Relaxed structures: Nb4CN3

In Nb4CN3, every Nb atom was replaced by Ti, V or Ta. Each began in the structure of Nb4CN3, and the atoms and the lattice relaxed within its symmetry.

Nb4CN3 (Cmmm), relaxed in PBE (Quantum ESPRESSO):
{"group": "Cmmm", "cell": {"a": 6.283, "b": 8.886, "c": 3.147}, "sites": [["C", "2a", 0, 0, 0], ["N", "2b", 0, 0.5, 0], ["N", "4f", 0.25, 0.25, 0.5], ["Nb", "4h", 0.2377, 0, 0.5], ["Nb", "4i", 0, 0.2424, 0]]}

Nb4CN3 (Cmmm), relaxed in PBEsol (VASP):
{"group": "Cmmm", "cell": {"a": 6.266, "b": 8.864, "c": 3.139}, "sites": [["C", "2a", 0, 0, 0], ["N", "2b", 0, 0.5, 0], ["N", "4f", 0.25, 0.25, 0.5], ["Nb", "4h", 0.2385, 0, 0.5], ["Nb", "4i", 0, 0.2428, 0]]}

Nb4CN3 (Cmmm), relaxed in r2SCAN (VASP):
{"group": "Cmmm", "cell": {"a": 6.317, "b": 8.933, "c": 3.171}, "sites": [["C", "2a", 0, 0, 0], ["N", "2b", 0, 0.5, 0], ["N", "4f", 0.25, 0.25, 0.5], ["Nb", "4h", 0.2354, 0, 0.5], ["Nb", "4i", 0, 0.2404, 0]]}

Nb4CN3 (Cmmm), relaxed in LDA (SIESTA):
{"group": "Cmmm", "cell": {"a": 6.207, "b": 8.783, "c": 3.111}, "sites": [["C", "2a", 0, 0, 0], ["N", "2b", 0, 0.5, 0], ["N", "4f", 0.25, 0.25, 0.5], ["Nb", "4h", 0.2397, 0, 0.5], ["Nb", "4i", 0, 0.2437, 0]]}

Ti4CN3 (Cmmm), relaxed in PBE (Quantum ESPRESSO):
{"group": "Cmmm", "cell": {"a": 6.04, "b": 8.538, "c": 3.014}, "sites": [["C", "2a", 0, 0, 0], ["N", "2b", 0, 0.5, 0], ["N", "4f", 0.25, 0.25, 0.5], ["Ti", "4h", 0.2478, 0, 0.5], ["Ti", "4i", 0, 0.2474, 0]]}

V4CN3 (Cmmm), relaxed in r2SCAN (VASP):
{"group": "Cmmm", "cell": {"a": 5.821, "b": 8.251, "c": 2.922}, "sites": [["C", "2a", 0, 0, 0], ["N", "2b", 0, 0.5, 0], ["N", "4f", 0.25, 0.25, 0.5], ["V", "4h", 0.239, 0, 0.5], ["V", "4i", 0, 0.2416, 0]]}

V4CN3 (Cmmm), relaxed in LDA (SIESTA):
{"group": "Cmmm", "cell": {"a": 5.743, "b": 8.148, "c": 2.88}, "sites": [["C", "2a", 0, 0, 0], ["N", "2b", 0, 0.5, 0], ["N", "4f", 0.25, 0.25, 0.5], ["V", "4h", 0.243, 0, 0.5], ["V", "4i", 0, 0.2438, 0]]}

Ta4CN3 (Cmmm), unstable to distortion according to a learned potential, relaxed in PBE (Quantum ESPRESSO) (doubtful):
{"group": "Cmmm", "cell": {"a": 6.266, "b": 8.873, "c": 3.145}, "sites": [["C", "2a", 0, 0, 0], ["N", "2b", 0, 0.5, 0], ["N", "4f", 0.25, 0.25, 0.5], ["Ta", "4h", 0.237, 0, 0.5], ["Ta", "4i", 0, 0.2424, 0]]}

Ta4CN3 (Cmmm), unstable to distortion according to a learned potential, relaxed in PBEsol (VASP):
{"group": "Cmmm", "cell": {"a": 6.217, "b": 8.801, "c": 3.119}, "sites": [["C", "2a", 0, 0, 0], ["N", "2b", 0, 0.5, 0], ["N", "4f", 0.25, 0.25, 0.5], ["Ta", "4h", 0.2383, 0, 0.5], ["Ta", "4i", 0, 0.2433, 0]]}

Ta4CN3 (Cmmm), unstable to distortion according to a learned potential, relaxed in LDA (SIESTA):
{"group": "Cmmm", "cell": {"a": 6.182, "b": 8.752, "c": 3.101}, "sites": [["C", "2a", 0, 0, 0], ["N", "2b", 0, 0.5, 0], ["N", "4f", 0.25, 0.25, 0.5], ["Ta", "4h", 0.2383, 0, 0.5], ["Ta", "4i", 0, 0.2432, 0]]}

V4CN3 (Cmmm), held on the lattice of Nb4CN3, spin-polarized, relaxed in PBE (Quantum ESPRESSO):
{"group": "Cmmm", "cell": {"a": 6.283, "b": 8.886, "c": 3.147}, "sites": [["C", "2a", 0, 0, 0], ["N", "2b", 0, 0.5, 0], ["N", "4f", 0.25, 0.25, 0.5], ["V", "4h", 0.2324, 0, 0.5], ["V", "4i", 0, 0.2319, 0]]}

V4CN3 (Cmmm), held on the lattice of Nb4CN3, spin-polarized, relaxed in PBEsol (VASP) (doubtful):
{"group": "Cmmm", "cell": {"a": 6.264, "b": 8.864, "c": 3.139}, "sites": [["C", "2a", 0, 0, 0], ["N", "2b", 0, 0.5, 0], ["N", "4f", 0.25, 0.25, 0.5], ["V", "4h", 0.2319, 0, 0.5], ["V", "4i", 0, 0.2318, 0]]}

V4CN3 (Cmmm), held on the lattice of Nb4CN3, spin-polarized, relaxed in LDA (SIESTA) (doubtful):
{"group": "Cmmm", "cell": {"a": 6.207, "b": 8.783, "c": 3.11}, "sites": [["C", "2a", 0, 0, 0], ["N", "2b", 0, 0.5, 0], ["N", "4f", 0.25, 0.25, 0.5], ["V", "4h", 0.2331, 0, 0.5], ["V", "4i", 0, 0.2331, 0]]}
